Relaxed structures: Cd2Zn2S3Se

In Cd2Zn2S3Se, one S atom in 12 (site 2 of 2) was replaced by Cl, As or Te. All runs used one cell of 32 atoms, in which the atoms and the lattice relaxed.

Cl substituting for S (site 2 of 2) in Cd2Zn2S3Se (Fmm2), 1 in 12, relaxed in r2SCAN:
{"group": "Imm2", "cell": {"a": 8.097, "b": 15.991, "c": 11.659}, "sites": [["Cd", "4d", 0, 0.1269, 0.0166], ["Cd", "4d", 0, 0.1281, 0.5021], ["Cd", "4d", 0, 0.3691, 0.5041], ["Cd", "4d", 0, 0.3759, 0.9997], ["Cl", "2a", 0, 0, 0.8551], ["S", "2b", 0, 0.5, 0.8635], ["S", "4d", 0, 0.2499, 0.3608], ["S", "8e", 0.2455, 0.3752, 0.6404], ["S", "8e", 0.2493, 0.3738, 0.135], ["Se", "2a", 0, 0, 0.3618], ["Se", "2b", 0, 0.5, 0.3652], ["Se", "4d", 0, 0.2453, 0.8623], ["Zn", "4c", 0.2344, 0.5, 0.2331], ["Zn", "4c", 0.2401, 0.5, 0.75], ["Zn", "8e", 0.2414, 0.2505, 0.2487]]}

Cl substituting for S (site 2 of 2) in Cd2Zn2S3Se (Fmm2), 1 in 12, relaxed in PBEsol:
{"group": "Imm2", "cell": {"a": 8.042, "b": 15.888, "c": 11.546}, "sites": [["Cd", "4d", 0, 0.1277, 0.0164], ["Cd", "4d", 0, 0.128, 0.5022], ["Cd", "4d", 0, 0.369, 0.5039], ["Cd", "4d", 0, 0.3762, 0.0003], ["Cl", "2a", 0, 0, 0.8567], ["S", "2b", 0, 0.5, 0.8639], ["S", "4d", 0, 0.2497, 0.3612], ["S", "8e", 0.2455, 0.3753, 0.6399], ["S", "8e", 0.2496, 0.3737, 0.1348], ["Se", "2a", 0, 0, 0.3618], ["Se", "2b", 0, 0.5, 0.3657], ["Se", "4d", 0, 0.2459, 0.862], ["Zn", "4c", 0.236, 0.5, 0.2339], ["Zn", "4c", 0.2399, 0.5, 0.7499], ["Zn", "8e", 0.241, 0.2504, 0.2484]]}

As substituting for S (site 2 of 2) in Cd2Zn2S3Se (Fmm2), 1 in 12, spin-polarized, relaxed in r2SCAN:
{"group": "Imm2", "cell": {"a": 8.101, "b": 15.757, "c": 11.667}, "sites": [["As", "2a", 0, 0, 0.8531], ["Cd", "4d", 0, 0.1144, 0.0185], ["Cd", "4d", 0, 0.129, 0.5037], ["Cd", "4d", 0, 0.3725, 0.5036], ["Cd", "4d", 0, 0.373, 0.9972], ["S", "2b", 0, 0.5, 0.8634], ["S", "4d", 0, 0.251, 0.3606], ["S", "8e", 0.2442, 0.374, 0.6419], ["S", "8e", 0.246, 0.374, 0.1307], ["Se", "2a", 0, 0, 0.3616], ["Se", "2b", 0, 0.5, 0.36], ["Se", "4d", 0, 0.239, 0.8625], ["Zn", "4c", 0.2396, 0.5, 0.7509], ["Zn", "4c", 0.2496, 0, 0.7419], ["Zn", "8e", 0.2412, 0.2532, 0.2484]]}

As substituting for S (site 2 of 2) in Cd2Zn2S3Se (Fmm2), 1 in 12, spin-polarized, relaxed in PBEsol:
{"group": "Imm2", "cell": {"a": 8.038, "b": 15.65, "c": 11.565}, "sites": [["As", "2a", 0, 0, 0.8542], ["Cd", "4d", 0, 0.1142, 0.0177], ["Cd", "4d", 0, 0.129, 0.5039], ["Cd", "4d", 0, 0.3723, 0.504], ["Cd", "4d", 0, 0.3733, 0.9972], ["S", "2b", 0, 0.5, 0.8635], ["S", "4d", 0, 0.2509, 0.3612], ["S", "8e", 0.2445, 0.3739, 0.6415], ["S", "8e", 0.2459, 0.3741, 0.1306], ["Se", "2a", 0, 0, 0.3618], ["Se", "2b", 0, 0.5, 0.3605], ["Se", "4d", 0, 0.2394, 0.8624], ["Zn", "4c", 0.2397, 0.5, 0.7505], ["Zn", "4c", 0.2492, 0, 0.7419], ["Zn", "8e", 0.2409, 0.2531, 0.2484]]}

Te substituting for S (site 2 of 2) in Cd2Zn2S3Se (Fmm2), 1 in 12, relaxed in r2SCAN:
{"group": "Imm2", "cell": {"a": 8.117, "b": 16.068, "c": 11.603}, "sites": [["Cd", "4d", 0, 0.1288, 0.5021], ["Cd", "4d", 0, 0.1305, 0.0193], ["Cd", "4d", 0, 0.3713, 0.5035], ["Cd", "4d", 0, 0.3777, 0.997], ["S", "2b", 0, 0.5, 0.86], ["S", "4d", 0, 0.251, 0.3611], ["S", "8e", 0.2441, 0.3732, 0.6424], ["S", "8e", 0.2465, 0.3736, 0.1317], ["Se", "2a", 0, 0, 0.3618], ["Se", "2b", 0, 0.5, 0.3623], ["Se", "4d", 0, 0.2483, 0.8622], ["Te", "2a", 0, 0, 0.8655], ["Zn", "4c", 0.2405, 0.5, 0.2358], ["Zn", "4c", 0.2417, 0.5, 0.748], ["Zn", "8e", 0.2426, 0.2524, 0.249]]}

Te substituting for S (site 2 of 2) in Cd2Zn2S3Se (Fmm2), 1 in 12, relaxed in PBEsol:
{"group": "Imm2", "cell": {"a": 8.06, "b": 15.953, "c": 11.502}, "sites": [["Cd", "4d", 0, 0.1288, 0.5023], ["Cd", "4d", 0, 0.1301, 0.0196], ["Cd", "4d", 0, 0.3712, 0.5037], ["Cd", "4d", 0, 0.3775, 0.9969], ["S", "2b", 0, 0.5, 0.8604], ["S", "4d", 0, 0.2509, 0.3617], ["S", "8e", 0.2441, 0.3732, 0.6422], ["S", "8e", 0.2464, 0.3736, 0.1313], ["Se", "2a", 0, 0, 0.362], ["Se", "2b", 0, 0.5, 0.3629], ["Se", "4d", 0, 0.248, 0.8623], ["Te", "2a", 0, 0, 0.8653], ["Zn", "4c", 0.2402, 0.5, 0.2354], ["Zn", "4c", 0.2415, 0.5, 0.748], ["Zn", "8e", 0.2423, 0.2525, 0.249]]}
